Relaxed structures: HfZrC2

A uniaxial stress strained HfZrC2 along [001]. Positive strain is tensile. The atoms and the rest of the lattice relaxed, so that the only stress is the imposed one.

HfZrC2 (P4/mmm), -0.5% uniaxial strain along [001], relaxed in PBE (Quantum ESPRESSO):
{"group": "P4/mmm", "cell": {"a": 3.313, "c": 4.656}, "sites": [["C", "1b", 0, 0, 0.5], ["C", "1c", 0.5, 0.5, 0], ["Hf", "1a", 0, 0, 0], ["Zr", "1d", 0.5, 0.5, 0.5]]}

HfZrC2 (P4/mmm), +0.5% uniaxial strain along [001], relaxed in PBE (Quantum ESPRESSO):
{"group": "P4/mmm", "cell": {"a": 3.307, "c": 4.703}, "sites": [["C", "1b", 0, 0, 0.5], ["C", "1c", 0.5, 0.5, 0], ["Hf", "1a", 0, 0, 0], ["Zr", "1d", 0.5, 0.5, 0.5]]}

HfZrC2 (P4/mmm), +1% uniaxial strain along [001], relaxed in PBE (Quantum ESPRESSO):
{"group": "P4/mmm", "cell": {"a": 3.304, "c": 4.726}, "sites": [["C", "1b", 0, 0, 0.5], ["C", "1c", 0.5, 0.5, 0], ["Hf", "1a", 0, 0, 0], ["Zr", "1d", 0.5, 0.5, 0.5]]}

HfZrC2 (P4/mmm), +1% uniaxial strain along [001], other dimensions held, relaxed in PBE (Quantum ESPRESSO):
{"group": "P4/mmm", "cell": {"a": 3.31, "c": 4.726}, "sites": [["C", "1b", 0, 0, 0.5], ["C", "1c", 0.5, 0.5, 0], ["Hf", "1a", 0, 0, 0], ["Zr", "1d", 0.5, 0.5, 0.5]]}
